Relaxed structures: PdAu2AgIn2

In PdAu2AgIn2, every Pd atom was replaced by Co, Ni, Cu or Pt. Each began in the structure of PdAu2AgIn2, and the atoms and the lattice relaxed within its symmetry.

PdAu2AgIn2 (R3m), unstable to distortion according to a learned potential, relaxed in PBEsol:
{"group": "R3m", "cell": {"a": 4.161, "c": 24.918}, "sites": [["Ag", "3a", 0, 0, 0.8859], ["Au", "3a", 0, 0, 0], ["Au", "3a", 0, 0, 0.4996], ["In", "3a", 0, 0, 0.1113], ["In", "3a", 0, 0, 0.6158], ["Pd", "3a", 0, 0, 0.3873]]}

CoAu2AgIn2 (R3m), spin-polarized, unstable to distortion according to a learned potential, relaxed in PBEsol (doubtful: it relaxed to a cell whose proportions differ from the given one's by over 8%):
{"group": "R3m", "cell": {"a": 4.285, "c": 22.937}, "sites": [["Ag", "3a", 0, 0, 0.1174], ["Au", "3a", 0, 0, 0.5041], ["Au", "3a", 0, 0, 0.9957], ["Co", "3a", 0, 0, 0.6218], ["In", "3a", 0, 0, 0.3795], ["In", "3a", 0, 0, 0.8814]]}

NiAu2AgIn2 (R3m), unstable to distortion according to a learned potential, relaxed in PBEsol:
{"group": "R3m", "cell": {"a": 4.116, "c": 24.534}, "sites": [["Ag", "3a", 0, 0, 0.8861], ["Au", "3a", 0, 0, 0.0034], ["Au", "3a", 0, 0, 0.4968], ["In", "3a", 0, 0, 0.1111], ["In", "3a", 0, 0, 0.6167], ["Ni", "3a", 0, 0, 0.3859]]}

CuAu2AgIn2 (R3m), unstable to distortion according to a learned potential, relaxed in PBEsol:
{"group": "R3m", "cell": {"a": 4.394, "c": 22.128}, "sites": [["Ag", "3a", 0, 0, 0.8786], ["Au", "3a", 0, 0, 0.0032], ["Au", "3a", 0, 0, 0.4962], ["Cu", "3a", 0, 0, 0.3753], ["In", "3a", 0, 0, 0.123], ["In", "3a", 0, 0, 0.6236]]}

PtAu2AgIn2 (R3m), unstable to distortion according to a learned potential, relaxed in PBEsol:
{"group": "R3m", "cell": {"a": 4.146, "c": 25.088}, "sites": [["Ag", "3a", 0, 0, 0.1139], ["Au", "3a", 0, 0, 0.0006], ["Au", "3a", 0, 0, 0.5], ["In", "3a", 0, 0, 0.3847], ["In", "3a", 0, 0, 0.8892], ["Pt", "3a", 0, 0, 0.6116]]}

CoAu2AgIn2 (R3m), held on the lattice of PdAu2AgIn2, spin-polarized, relaxed in r2SCAN:
{"group": "R3m", "cell": {"a": 4.19, "c": 25.183}, "sites": [["Ag", "3a", 0, 0, 0.8871], ["Au", "3a", 0, 0, 0.0045], ["Au", "3a", 0, 0, 0.497], ["Co", "3a", 0, 0, 0.382], ["In", "3a", 0, 0, 0.1126], ["In", "3a", 0, 0, 0.6168]]}

CoAu2AgIn2 (R3m), held on the lattice of PdAu2AgIn2, spin-polarized, relaxed in PBEsol:
{"group": "R3m", "cell": {"a": 4.161, "c": 24.92}, "sites": [["Ag", "3a", 0, 0, 0.1132], ["Au", "3a", 0, 0, 0.5036], ["Au", "3a", 0, 0, 0.9955], ["Co", "3a", 0, 0, 0.6163], ["In", "3a", 0, 0, 0.3832], ["In", "3a", 0, 0, 0.8881]]}
